Relaxed structures: CrSe2

The crystal structure of CrSe2 was changed from octahedral (1T) to Fd-3m, trigonal prismatic (2H) or pyrite. The composition was held, and the atoms and the lattice relaxed within each structure's symmetry.

CrSe2 (Fd-3m), spin-polarized, unstable to distortion according to a learned potential, relaxed in rev-vdW-DF2 (VASP):
{"group": "Fd-3m", "origin": 2, "cell": {"a": 9.909}, "sites": [["Cr", "16c", 0, 0, 0], ["Se", "32e", 0.0004, 0.0004, 0.7496]]}

CrSe2 (Fd-3m), spin-polarized, unstable to distortion according to a learned potential, relaxed in r2SCAN+rVV10 (VASP):
{"group": "Fd-3m", "origin": 2, "cell": {"a": 9.989}, "sites": [["Cr", "16c", 0, 0, 0], ["Se", "32e", 0.0009, 0.0009, 0.2491]]}

CrSe2 (P63/mmc), relaxed in rev-vdW-DF2 (VASP):
{"group": "P6_3/mmc", "cell": {"a": 3.195, "c": 12.748}, "sites": [["Cr", "2c", "1/3", "2/3", 0.25], ["Se", "4f", "1/3", "2/3", 0.6267]]}

CrSe2 (P63/mmc), relaxed in r2SCAN+rVV10 (VASP):
{"group": "P6_3/mmc", "cell": {"a": 3.2, "c": 12.838}, "sites": [["Cr", "2c", "1/3", "2/3", 0.25], ["Se", "4f", "1/3", "2/3", 0.6289]]}

CrSe2 (Pa-3), spin-polarized, relaxed in rev-vdW-DF2 (VASP):
{"group": "Pa-3", "cell": {"a": 6.047}, "sites": [["Cr", "4a", 0, 0, 0], ["Se", "8c", 0.1313, 0.6313, 0.8687]]}

CrSe2 (Pa-3), spin-polarized, relaxed in r2SCAN+rVV10 (VASP):
{"group": "Pa-3", "cell": {"a": 6.095}, "sites": [["Cr", "4a", 0, 0, 0], ["Se", "8c", 0.1313, 0.6313, 0.8687]]}
